Relaxed structures: Ti2Ni2GeSi

In Ti2Ni2GeSi, every Ni atom was replaced by Co, Pd or Pt. Each began in the structure of Ti2Ni2GeSi, and the atoms and the lattice relaxed within its symmetry.

Ti2Pd2GeSi (Pmn21), held on the lattice of Ti2Ni2GeSi, relaxed in PBE (VASP):
{"group": "Pmn2_1", "cell": {"a": 3.707, "b": 6.222, "c": 7.096}, "sites": [["Ge", "2a", 0, 0.9962, 0.8748], ["Pd", "2a", 0, 0.4034, 0.9405], ["Pd", "2a", 0, 0.8842, 0.559], ["Si", "2a", 0, 0.498, 0.6253], ["Ti", "2a", 0, 0.2832, 0.3204], ["Ti", "2a", 0, 0.7781, 0.1801]]}
